Relaxed structures: Ta6C3N

In Ta6C3N, every Ta atom was replaced by V or Nb. Each began in the structure of Ta6C3N, and the atoms and the lattice relaxed within its symmetry.

V6C3N (R3), relaxed in r2SCAN+SOC:
{"group": "R3", "cell": {"a": 5.023, "c": 13.795}, "sites": [["C", "3a", 0, 0, 0.0927], ["C", "3a", 0, 0, 0.5943], ["C", "3a", 0, 0, 0.9067], ["N", "3a", 0, 0, 0.4064], ["V", "9b", 0.0014, 0.6815, 0.4998], ["V", "9b", 0.0042, 0.3245, 0.9998]]}

V6C3N (R3), held on the lattice of Ta6C3N, relaxed in r2SCAN+SOC:
{"group": "R3", "cell": {"a": 5.395, "c": 15.029}, "sites": [["C", "3a", 0, 0, 0.0955], ["C", "3a", 0, 0, 0.4044], ["C", "3a", 0, 0, 0.9064], ["N", "3a", 0, 0, 0.5955], ["V", "9b", 0.0232, 0.6669, 0.1656], ["V", "9b", 0.0241, 0.3511, 0.6675]]}
